Cubic La2TiMnO6 from first principles

This crystal was derived from La2TiVO6 (Fm-3m; itself made from LaTiO3 by substitution) by replacing V by Mn.

How was it computed?
Structure relaxed by LDA in our DFT code. Relaxed separately: the machine-learned potential MACE-MPA-0.

Computing times, on virtual CPUs of a shared Intel Xeon (Granite Rapids) server
Method | k-points | One run
LDA (our DFT code) | 7×7×7 | 42 s on 1 CPU
MS2 (VASP) | 7×7×7 | not given
MACE-MPA-0 | n/a | under 1 s on 1 CPU
One run is the wall time to compute the 10-atom cell from scratch, at fixed geometry with those k-points, plus any analysis of its bands, orbitals and charges, which differs between methods.

A machine-learned potential finds that this structure, once disturbed, distorts and gains at least 120 meV per atom. The density of states is a broadened average over interpolated bands, and can be 20% or more from the value at the Fermi level itself. LDA often misses the gap of magnetic compounds like this one. The formation energy's elemental references include antiferromagnetic fcc Mn. Bulk La2TiMnO6 was computed with parallel spins. At its relaxed geometry under LDA, the lower of two antiparallel starts ends about 50 meV per magnetic atom higher, and no other order was tried.

Where are the atoms?
data_La2TiMnO6
_symmetry_space_group_name_H-M 'Fm-3m'
_symmetry_Int_Tables_number 225
_cell_length_a 7.604
_cell_length_b 7.604
_cell_length_c 7.604
_cell_angle_alpha 90
_cell_angle_beta 90
_cell_angle_gamma 90
loop_
_atom_site_label
_atom_site_fract_x
_atom_site_fract_y
_atom_site_fract_z
O1 0 0 0.2528
Ti1 0 0 0
Mn1 0 0 0.5
La1 0.25 0.25 0.25

What is known of its stability?
At 0 K, LDA finds it unstable, with imaginary vibration at the zone centre (down to 132i cm⁻¹).

What does the calculation predict?
Formation energy (eV/atom): LDA gives −3.280
Spin moment per atom (μB): LDA gives 0.10
Volume per atom (Å³): LDA gives 10.99, MACE-MPA-0 gives 12.80
Density of states at E_F (states/eV per atom): LDA gives 0.29

It has no band gap in LDA, and the states at the Fermi level are mainly Mn d. The hybrid HSE06 in our DFT code has no result, as its electronic state failed the program's own checks.